Relaxed structures: InGa2AlP2As2

In InGa2AlP2As2, every P atom was replaced by N or Sb. Each began in the structure of InGa2AlP2As2, and the atoms and the lattice relaxed within its symmetry.

InGa2AlP2As2 (Cm), relaxed in r2SCAN (our DFT code):
{"group": "Cm", "cell": {"a": 13.32, "b": 4.001, "c": 6.96, "beta": 100.01}, "sites": [["Al", "2a", 0.4952, 0.5, 0.0019], ["As", "2a", 0.0666, 0, 0.6925], ["As", "2a", 0.3191, 0, 0.4529], ["Ga", "2a", 0.005, 0.5, 0.499], ["Ga", "2a", 0.254, 0, 0.7566], ["In", "2a", 0.2451, 0.5, 0.2411], ["P", "2a", 0.0504, 0.5, 0.1813], ["P", "2a", 0.3147, 0.5, 0.9247]]}

InGa2AlP2As2 (Cm), relaxed in r2SCAN+SOC (our DFT code):
{"group": "Cm", "cell": {"a": 13.319, "b": 4.001, "c": 6.959, "beta": 100.01}, "sites": [["Al", "2a", 0.4952, 0.5, 0.0018], ["As", "2a", 0.0666, 0, 0.6924], ["As", "2a", 0.319, 0, 0.4529], ["Ga", "2a", 0.005, 0.5, 0.4989], ["Ga", "2a", 0.254, 0, 0.7567], ["In", "2a", 0.2451, 0.5, 0.2411], ["P", "2a", 0.0504, 0.5, 0.1813], ["P", "2a", 0.3146, 0.5, 0.9248]]}

InGa2AlP2As2 (Cm), relaxed in TM (VASP):
{"group": "Cm", "cell": {"a": 13.264, "b": 3.981, "c": 6.93, "beta": 100.0}, "sites": [["Al", "2a", 0.4952, 0.5, 0.0031], ["As", "2a", 0.0669, 0, 0.6944], ["As", "2a", 0.3193, 0, 0.4519], ["Ga", "2a", 0.0053, 0.5, 0.5005], ["Ga", "2a", 0.2542, 0, 0.7554], ["In", "2a", 0.2444, 0.5, 0.2393], ["P", "2a", 0.0497, 0.5, 0.1819], ["P", "2a", 0.315, 0.5, 0.9235]]}

InGa2AlP2As2 (Cm), relaxed in LDA (CP2K):
{"group": "Cm", "cell": {"a": 13.195, "b": 3.966, "c": 6.899, "beta": 100.02}, "sites": [["Al", "2a", 0.4953, 0.5, 0.0021], ["As", "2a", 0.0664, 0, 0.6926], ["As", "2a", 0.3189, 0, 0.4527], ["Ga", "2a", 0.0053, 0.5, 0.4986], ["Ga", "2a", 0.254, 0, 0.7572], ["In", "2a", 0.245, 0.5, 0.2407], ["P", "2a", 0.0504, 0.5, 0.1812], ["P", "2a", 0.3147, 0.5, 0.925]]}

InGa2AlN2As2 (Cm), relaxed in r2SCAN (our DFT code):
{"group": "Cm", "cell": {"a": 12.28, "b": 3.599, "c": 6.334, "beta": 102.73}, "sites": [["Al", "2a", 0.0174, 0, 0.9653], ["As", "2a", 0.1824, 0.5, 0.5543], ["As", "2a", 0.4255, 0.5, 0.2869], ["Ga", "2a", 0.2227, 0.5, 0.2022], ["Ga", "2a", 0.4855, 0, 0.5377], ["In", "2a", 0.2791, 0, 0.8105], ["N", "2a", 0.1738, 0, 0.0548], ["N", "2a", 0.4637, 0, 0.8383]]}

InGa2AlN2As2 (Cm), relaxed in PBEsol (our DFT code):
{"group": "Cm", "cell": {"a": 12.272, "b": 3.555, "c": 6.377, "beta": 102.47}, "sites": [["Al", "2a", 0.0174, 0, 0.9652], ["As", "2a", 0.1816, 0.5, 0.5509], ["As", "2a", 0.4261, 0.5, 0.2874], ["Ga", "2a", 0.223, 0.5, 0.2001], ["Ga", "2a", 0.485, 0, 0.541], ["In", "2a", 0.2796, 0, 0.8122], ["N", "2a", 0.1741, 0, 0.0541], ["N", "2a", 0.4633, 0, 0.8391]]}

InGa2AlN2As2 (Cm), relaxed in r2SCAN+SOC (our DFT code):
{"group": "Cm", "cell": {"a": 12.279, "b": 3.598, "c": 6.334, "beta": 102.72}, "sites": [["Al", "2a", 0.0174, 0, 0.9653], ["As", "2a", 0.1824, 0.5, 0.5544], ["As", "2a", 0.4255, 0.5, 0.2869], ["Ga", "2a", 0.2227, 0.5, 0.2021], ["Ga", "2a", 0.4855, 0, 0.5377], ["In", "2a", 0.279, 0, 0.8104], ["N", "2a", 0.1738, 0, 0.0548], ["N", "2a", 0.4637, 0, 0.8383]]}

InGa2AlN2As2 (Cm), relaxed in HSE06 (our DFT code):
{"group": "Cm", "cell": {"a": 12.26, "b": 3.601, "c": 6.334, "beta": 102.77}, "sites": [["Al", "2a", 0.0175, 0, 0.9649], ["As", "2a", 0.1828, 0.5, 0.5553], ["As", "2a", 0.4258, 0.5, 0.2864], ["Ga", "2a", 0.2223, 0.5, 0.2016], ["Ga", "2a", 0.4852, 0, 0.5383], ["In", "2a", 0.279, 0, 0.8107], ["N", "2a", 0.1741, 0, 0.0544], ["N", "2a", 0.4631, 0, 0.8383]]}

InGa2AlSb2As2 (Cm), relaxed in r2SCAN (our DFT code):
{"group": "Cm", "cell": {"a": 14.03, "b": 4.262, "c": 7.388, "beta": 99.77}, "sites": [["Al", "2a", 0.0039, 0, 0.9806], ["As", "2a", 0.0625, 0, 0.6812], ["As", "2a", 0.319, 0, 0.4602], ["Ga", "2a", 0.2421, 0, 0.7352], ["Ga", "2a", 0.4974, 0, 0.5174], ["In", "2a", 0.2581, 0.5, 0.2663], ["Sb", "2a", 0.0553, 0.5, 0.1901], ["Sb", "2a", 0.3117, 0.5, 0.9191]]}

InGa2AlSb2As2 (Cm), relaxed in PBEsol (our DFT code):
{"group": "Cm", "cell": {"a": 13.984, "b": 4.249, "c": 7.364, "beta": 99.8}, "sites": [["Al", "2a", 0.0042, 0, 0.9807], ["As", "2a", 0.0625, 0, 0.6805], ["As", "2a", 0.3189, 0, 0.4599], ["Ga", "2a", 0.2419, 0, 0.7352], ["Ga", "2a", 0.4974, 0, 0.5179], ["In", "2a", 0.2581, 0.5, 0.266], ["Sb", "2a", 0.0553, 0.5, 0.1908], ["Sb", "2a", 0.3117, 0.5, 0.9191]]}

InGa2AlSb2As2 (Cm), relaxed in r2SCAN+SOC (our DFT code):
{"group": "Cm", "cell": {"a": 14.029, "b": 4.261, "c": 7.387, "beta": 99.77}, "sites": [["Al", "2a", 0.0039, 0, 0.9806], ["As", "2a", 0.0625, 0, 0.6812], ["As", "2a", 0.319, 0, 0.4601], ["Ga", "2a", 0.2421, 0, 0.7352], ["Ga", "2a", 0.4974, 0, 0.5174], ["In", "2a", 0.2581, 0.5, 0.2663], ["Sb", "2a", 0.0553, 0.5, 0.19], ["Sb", "2a", 0.3117, 0.5, 0.9191]]}

InGa2AlSb2As2 (Cm), relaxed in LDA (CP2K):
{"group": "Cm", "cell": {"a": 13.88, "b": 4.217, "c": 7.303, "beta": 99.83}, "sites": [["Al", "2a", 0.0039, 0, 0.9815], ["As", "2a", 0.0624, 0, 0.6812], ["As", "2a", 0.3188, 0, 0.4596], ["Ga", "2a", 0.2422, 0, 0.7358], ["Ga", "2a", 0.4976, 0, 0.5174], ["In", "2a", 0.2579, 0.5, 0.2653], ["Sb", "2a", 0.0552, 0.5, 0.1902], ["Sb", "2a", 0.3119, 0.5, 0.919]]}
